Relaxed structures: Se

Biaxial strain was applied to pure Se in the (0001) plane. Positive strain is tensile. The atoms and the rest of the lattice relaxed, so that the only stress is the imposed one.

Se (P3121), relaxed in r2SCAN+D3(BJ) (GPAW) (doubtful: it relaxed to a cell whose proportions differ from the given one's by over 8%):
{"group": "P3_121", "cell": {"a": 4.299, "c": 5.024}, "sites": [["Se", "3a", 0, 0.7721, "2/3"]]}

Se (P3121), -2% biaxial strain in the (0001) plane, relaxed in PBE+D3(BJ) (Quantum ESPRESSO):
{"group": "P3_121", "cell": {"a": 3.976, "c": 5.191}, "sites": [["Se", "3a", 0, 0.7475, "2/3"]]}

Se (P3121), -2% biaxial strain in the (0001) plane, relaxed in LDA (VASP):
{"group": "P3_121", "cell": {"a": 3.86, "c": 5.204}, "sites": [["Se", "3a", 0, 0.7384, "2/3"]]}

Se (P3121), -2% biaxial strain in the (0001) plane, relaxed in vdW-DF2 (SIESTA):
{"group": "P3_121", "cell": {"a": 4.406, "c": 5.376}, "sites": [["Se", "3a", 0, 0.7645, "2/3"]]}

Se (P3121), -1% biaxial strain in the (0001) plane, relaxed in PBE+D3(BJ) (Quantum ESPRESSO):
{"group": "P3_121", "cell": {"a": 4.017, "c": 5.161}, "sites": [["Se", "3a", 0, 0.7497, "2/3"]]}

Se (P3121), -1% biaxial strain in the (0001) plane, relaxed in LDA (VASP):
{"group": "P3_121", "cell": {"a": 3.9, "c": 5.17}, "sites": [["Se", "3a", 0, 0.7407, "2/3"]]}

Se (P3121), -1% biaxial strain in the (0001) plane, relaxed in vdW-DF2 (SIESTA):
{"group": "P3_121", "cell": {"a": 4.451, "c": 5.346}, "sites": [["Se", "3a", 0, 0.7662, "2/3"]]}

Se (P3121), +1% biaxial strain in the (0001) plane, relaxed in PBE+D3(BJ) (Quantum ESPRESSO):
{"group": "P3_121", "cell": {"a": 4.098, "c": 5.105}, "sites": [["Se", "3a", 0, 0.7541, "2/3"]]}

Se (P3121), +1% biaxial strain in the (0001) plane, relaxed in LDA (VASP):
{"group": "P3_121", "cell": {"a": 3.979, "c": 5.105}, "sites": [["Se", "3a", 0, 0.745, "2/3"]]}

Se (P3121), +1% biaxial strain in the (0001) plane, relaxed in r2SCAN+D3(BJ) (GPAW) (doubtful: it relaxed to a cell whose proportions differ from the given one's by over 8%):
{"group": "P3_121", "cell": {"a": 4.342, "c": 5.003}, "sites": [["Se", "3a", 0, 0.774, "2/3"]]}

Se (P3121), +1% biaxial strain in the (0001) plane, relaxed in vdW-DF2 (SIESTA):
{"group": "P3_121", "cell": {"a": 4.541, "c": 5.289}, "sites": [["Se", "3a", 0, 0.7698, "2/3"]]}

Se (P3121), +2% biaxial strain in the (0001) plane, relaxed in PBE+D3(BJ) (Quantum ESPRESSO):
{"group": "P3_121", "cell": {"a": 4.138, "c": 5.078}, "sites": [["Se", "3a", 0, 0.7563, "2/3"]]}

Se (P3121), +2% biaxial strain in the (0001) plane, relaxed in LDA (VASP):
{"group": "P3_121", "cell": {"a": 4.018, "c": 5.074}, "sites": [["Se", "3a", 0, 0.7472, "2/3"]]}

Se (P3121), +2% biaxial strain in the (0001) plane, relaxed in r2SCAN+D3(BJ) (GPAW):
{"group": "P3_121", "cell": {"a": 4.385, "c": 4.982}, "sites": [["Se", "3a", 0, 0.7759, "2/3"]]}

Se (P3121), +2% biaxial strain in the (0001) plane, relaxed in vdW-DF2 (SIESTA):
{"group": "P3_121", "cell": {"a": 4.586, "c": 5.264}, "sites": [["Se", "3a", 0, 0.7716, "2/3"]]}

Se (P3121), +2% biaxial strain in the (0001) plane, other dimensions held, relaxed in PBE+D3(BJ) (Quantum ESPRESSO):
{"group": "P3_121", "cell": {"a": 4.138, "c": 5.132}, "sites": [["Se", "3a", 0, 0.7581, "2/3"]]}

Se (P3121), +2% biaxial strain in the (0001) plane, other dimensions held, relaxed in LDA (VASP):
{"group": "P3_121", "cell": {"a": 4.018, "c": 5.137}, "sites": [["Se", "3a", 0, 0.7495, "2/3"]]}

Se (P3121), +2% biaxial strain in the (0001) plane, other dimensions held, relaxed in r2SCAN+D3(BJ) (GPAW) (doubtful: it relaxed to a cell whose proportions differ from the given one's by over 8%):
{"group": "P3_121", "cell": {"a": 4.385, "c": 5.024}, "sites": [["Se", "3a", 0, 0.7772, "2/3"]]}

Se (P3121), +2% biaxial strain in the (0001) plane, other dimensions held, relaxed in vdW-DF2 (SIESTA):
{"group": "P3_121", "cell": {"a": 4.586, "c": 5.316}, "sites": [["Se", "3a", 0, 0.7731, "2/3"]]}
